Crystal record: K4Na4O2ICl3 (Amm2)

This crystal was built from K2Na2OI2 (I4/mmm; itself made from K4OBr2 by substitution) by replacing 75% of the I by Cl in an ordered pattern.

The geometry is from r2SCAN (our DFT code, 500 eV cutoff) under symmetry constraints. Single-point runs followed with the hybrid PBE0 (VASP). Values from PBEsol (VASP) follow a separate relaxation.

Computing times, on virtual CPUs of a shared Intel Xeon (Granite Rapids) server
Method | k-points | One run
r2SCAN (our DFT code) | 4×4×4 | 2.3 min on 2 CPUs
r2SCAN (VASP) | 4×4×4 | not given
PBEsol (VASP) | 4×4×4 | not given
PBE0 (VASP) | 2×2×2 | not given
One run is the wall time to compute the 14-atom cell from scratch, at fixed geometry with those k-points, plus any analysis of its bands, orbitals and charges, which differs between methods.

A machine-learned potential finds that this structure, once disturbed, distorts and gains at least 47 meV per atom. Spin-orbit coupling is left out of the properties listed below, though the crystal holds I. The formation energy's elemental references include the I2 molecule.

data_K4Na4O2ICl3
_symmetry_space_group_name_H-M 'Amm2'
_symmetry_Int_Tables_number 38
_cell_length_a 7.361
_cell_length_b 7.342
_cell_length_c 14.203
_cell_angle_alpha 90
_cell_angle_beta 90
_cell_angle_gamma 90
loop_
_atom_site_label
_atom_site_fract_x
_atom_site_fract_y
_atom_site_fract_z
O1 0 0 0.9933
O2 0.5 0 0.5032
Na1 0 0 0.8388
Na2 0.5 0 0.346
Na3 0.5 0 0.6599
Na4 0 0 0.1441
K1 0.2582 0.2429 0.0044
Cl1 0 0 0.648
Cl2 0.5 0 0.1533
Cl3 0.5 0 0.85
I1 0 0 0.3459

Method | Band gap (eV) | Formation energy (eV/atom) | Volume per atom (Å³) | Harmonic-mean electron mass (m_e)
r2SCAN | 1.75 | −1.623 | 27.42 | 0.430
PBE0 | 3.31 | n/a | n/a | n/a
PBEsol | 1.26 | −1.457 | 27.16 | 0.396

In r2SCAN the gap is direct in this ordered cell; the valence edge is mainly O p.

At 0 K, the machine-learned potential MACE-MPA-0 finds it unstable, with imaginary vibration at the zone centre (down to 86i cm⁻¹).